Relaxed structures: CuHg2GaSe4

Superlattices of CuHg2GaSe4 and CuHg2GaS4 were built with (110) interfaces. Each has n planes of Se and then n of S, and n was varied. Indices refer to the conventional cell of the ordered crystal (I-42m). On the tetragonal axes of the simpler crystal in which Ga and Cu aren't told apart, (110) is of the type {100}. Each stands free: its atoms and lattice relaxed, so the two kinds of layer share one in-plane lattice. The two pure crystals are given unstrained, in the same structure.

CuHg2GaSe4 (I-42m), relaxed in PBEsol (GPAW):
{"group": "I-42m", "cell": {"a": 5.807, "c": 11.938}, "sites": [["Cu", "2b", 0, 0, 0.5], ["Ga", "2a", 0, 0, 0], ["Hg", "4d", 0, 0.5, 0.25], ["Se", "8i", 0.2464, 0.2464, 0.3909]]}

CuHg2GaSe4 (I-42m), relaxed in GAM (VASP):
{"group": "I-42m", "cell": {"a": 6.063, "c": 12.324}, "sites": [["Cu", "2b", 0, 0, 0.5], ["Ga", "2a", 0, 0, 0], ["Hg", "4d", 0, 0.5, 0.25], ["Se", "8i", 0.2472, 0.2472, 0.8912]]}

CuHg2GaSe2S2 (Fmm2), 1 + 1 superlattice, relaxed in PBEsol (GPAW):
{"group": "Fmm2", "cell": {"a": 7.935, "b": 8.084, "c": 11.7}, "sites": [["Cu", "4a", 0, 0, 0.2378], ["Ga", "4a", 0, 0, 0.7489], ["Hg", "8b", 0.25, 0.25, 0.0076], ["S", "8d", 0.2499, 0, 0.6411], ["Se", "8c", 0, 0.2435, 0.3579]]}

CuHg2GaSe2S2 (Fmm2), 1 + 1 superlattice, relaxed in GAM (VASP):
{"group": "Fmm2", "cell": {"a": 8.246, "b": 8.408, "c": 12.01}, "sites": [["Cu", "4a", 0, 0, 0.2361], ["Ga", "4a", 0, 0, 0.748], ["Hg", "8b", 0.25, 0.25, 0.0071], ["S", "8d", 0.242, 0, 0.6426], ["Se", "8c", 0, 0.2498, 0.8583]]}

CuHg2GaSe2S2 (Cm), 2 + 2 superlattice, relaxed in PBEsol (GPAW):
{"group": "Cm", "cell": {"a": 11.682, "b": 8.004, "c": 8.026, "beta": 90.02}, "sites": [["Cu", "2a", 0.0087, 0, 0.2648], ["Cu", "2a", 0.491, 0, 0.733], ["Ga", "2a", 0.0034, 0.5, 0.2545], ["Ga", "2a", 0.4963, 0.5, 0.7434], ["Hg", "4b", 0.2441, 0.2516, 0.0095], ["Hg", "4b", 0.2556, 0.2518, 0.4936], ["S", "2a", 0.3898, 0, 0.4937], ["S", "2a", 0.3931, 0.5, 0.4943], ["S", "4b", 0.1076, 0.2493, 0.2567], ["Se", "2a", 0.3907, 0, 0.9969], ["Se", "2a", 0.3936, 0.5, 0.0096], ["Se", "4b", 0.1094, 0.2558, 0.745]]}

CuHg2GaSe2S2 (Cm), 2 + 2 superlattice, relaxed in GAM (VASP):
{"group": "Cm", "cell": {"a": 11.986, "b": 8.323, "c": 8.354, "beta": 90.11}, "sites": [["Cu", "2a", 0.0081, 0.5, 0.7246], ["Cu", "2a", 0.492, 0.5, 0.2709], ["Ga", "2a", 0.006, 0, 0.7403], ["Ga", "2a", 0.4948, 0, 0.2568], ["Hg", "4b", 0.2462, 0.2498, 0.4957], ["Hg", "4b", 0.2542, 0.2502, 0.009], ["S", "2a", 0.1074, 0, 0.5015], ["S", "2a", 0.1088, 0.5, 0.4862], ["S", "4b", 0.3925, 0.2417, 0.2563], ["Se", "2a", 0.1067, 0, 0.0015], ["Se", "2a", 0.1072, 0.5, 0.0044], ["Se", "4b", 0.3915, 0.2507, 0.7459]]}

CuHg2GaS4 (I-42m), relaxed in GAM (VASP):
{"group": "I-42m", "cell": {"a": 5.722, "c": 11.652}, "sites": [["Cu", "2b", 0, 0, 0.5], ["Ga", "2a", 0, 0, 0], ["Hg", "4d", 0, 0.5, 0.25], ["S", "8i", 0.2442, 0.2442, 0.8929]]}
